Relaxed structures: AsF5

Hydrostatic pressure was applied to AsF5. The atoms and the lattice relaxed at each pressure.

AsF5 (I4/m), relaxed in LDA (SIESTA) (doubtful: it relaxed to a cell whose proportions differ from the given one's by over 8%):
{"group": "I4/m", "cell": {"a": 5.942, "c": 3.848}, "sites": [["As", "2a", 0, 0, 0], ["F", "2b", 0, 0, 0.5], ["F", "8h", 0.075, 0.2804, 0]]}

AsF5 (I4/m), at 0.5 GPa, relaxed in PBE+D3(BJ) (VASP):
{"group": "I4/m", "cell": {"a": 6.41, "c": 3.852}, "sites": [["As", "2a", 0, 0, 0], ["F", "2b", 0, 0, 0.5], ["F", "8h", 0.0648, 0.2616, 0]]}

AsF5 (I4/m), at 0.5 GPa, relaxed in LDA (SIESTA) (doubtful: it relaxed to a cell whose proportions differ from the given one's by over 8%):
{"group": "I4/m", "cell": {"a": 5.898, "c": 3.844}, "sites": [["As", "2a", 0, 0, 0], ["F", "2b", 0, 0, 0.5], ["F", "8h", 0.076, 0.2823, 0]]}

AsF5 (I4/m), at 1 GPa, relaxed in PBE+D3(BJ) (VASP):
{"group": "I4/m", "cell": {"a": 6.319, "c": 3.848}, "sites": [["As", "2a", 0, 0, 0], ["F", "2b", 0, 0, 0.5], ["F", "8h", 0.0664, 0.265, 0]]}

AsF5 (I4/m), at 1 GPa, relaxed in LDA (SIESTA):
{"group": "I4/m", "cell": {"a": 5.862, "c": 3.84}, "sites": [["As", "2a", 0, 0, 0], ["F", "2b", 0, 0, 0.5], ["F", "8h", 0.0775, 0.2836, 0]]}

AsF5 (I4/m), at 1.5 GPa, relaxed in PBE+D3(BJ) (VASP):
{"group": "I4/m", "cell": {"a": 6.246, "c": 3.844}, "sites": [["As", "2a", 0, 0, 0], ["F", "2b", 0, 0, 0.5], ["F", "8h", 0.0679, 0.2678, 0]]}

AsF5 (I4/m), at 1.5 GPa, relaxed in LDA (SIESTA):
{"group": "I4/m", "cell": {"a": 5.831, "c": 3.836}, "sites": [["As", "2a", 0, 0, 0], ["F", "2b", 0, 0, 0.5], ["F", "8h", 0.0781, 0.285, 0]]}

AsF5 (I4/m), at 2 GPa, relaxed in PBE+D3(BJ) (VASP):
{"group": "I4/m", "cell": {"a": 6.186, "c": 3.84}, "sites": [["As", "2a", 0, 0, 0], ["F", "2b", 0, 0, 0.5], ["F", "8h", 0.0693, 0.2701, 0]]}

AsF5 (I4/m), at 2 GPa, relaxed in LDA (SIESTA):
{"group": "I4/m", "cell": {"a": 5.798, "c": 3.832}, "sites": [["As", "2a", 0, 0, 0], ["F", "2b", 0, 0, 0.5], ["F", "8h", 0.0793, 0.2863, 0]]}
